Trigonal Ba2LaTaSe6 from first principles

Ba2LaTaSe6 was derived from Ba2LaTaO6 (R-3) by replacing O by Se.

The geometry is from r2SCAN (our DFT code, 500 eV cutoff) under symmetry constraints. Single-point runs followed with G0W0@HSE06 (VASP). Values from PBEsol (our DFT code) follow a separate relaxation.

Computing times, on virtual CPUs of a shared AMD EPYC server
Method | k-points | One run
r2SCAN (our DFT code) | 5×5×5 | 63 s on 1 CPU
PBEsol (our DFT code) | 5×5×5 | 40 s on 1 CPU
r2SCAN+D3(BJ) (our DFT code) | 5×5×5 | 45 s on 1 CPU
DSH (our DFT code) | 3×3×3 | 79 s on 2 CPUs
HSE06 (our DFT code) | 2×2×2 | 57 s on 1 CPU
G0W0@HSE06 (VASP) | 2×2×2 | not given
evGW@r2SCAN (VASP) | 2×2×2 | not given
One run is the wall time to compute the 10-atom cell from scratch, at fixed geometry with those k-points, plus any analysis of its bands, orbitals and charges, which differs between methods. One run of DSH (our DFT code) leaves out the run for its permittivity. Semilocal runs correct the energies, forces and stresses of HSE06 (our DFT code) for a coarse k-mesh, and a single run's time leaves them out.

The G0W0@HSE06 gap is rough, as its basis and k-mesh aren't fully converged.

The crystal is trigonal (R-3). Its primitive cell in fractional coordinates:
a, b, c = 7.447, 7.447, 7.447 Å; α, β, γ = 62.56°, 62.56°, 62.56°
Se 0.2786 0.6554 0.8109
Se 0.7214 0.3446 0.1891
Se 0.8109 0.2786 0.6554
Se 0.1891 0.7214 0.3446
Se 0.6554 0.8109 0.2786
Se 0.3446 0.1891 0.7214
Ba 0.262 0.262 0.262
Ba 0.738 0.738 0.738
La 0 0 0
Ta 0.5 0.5 0.5

At 0 K, r2SCAN finds no imaginary vibration at the zone centre, though PBEsol finds almost no stiffness against one strain.

Band gap (eV): r2SCAN gives 1.05, G0W0@HSE06 gives 1.59, PBEsol gives 0.68
Formation energy (eV/atom): r2SCAN gives −1.793, PBEsol gives −1.521
Volume per atom (Å³): r2SCAN gives 30.86, PBEsol gives 29.75
Harmonic-mean electron mass (m_e): r2SCAN gives 0.431, PBEsol gives 0.356

In r2SCAN the gap is indirect; the valence edge is mainly Se p; the conduction edge is mainly Ta d. evGW@r2SCAN tends to overestimate gaps. The self-consistent evGW@r2SCAN in the program VASP gives a band gap of 1.70 eV. VdW-DF2 in the program VASP disagrees on the volume per atom, giving 33.29 Å³. BLYP in the program Quantum ESPRESSO disagrees on the volume per atom, giving 33.07 Å³.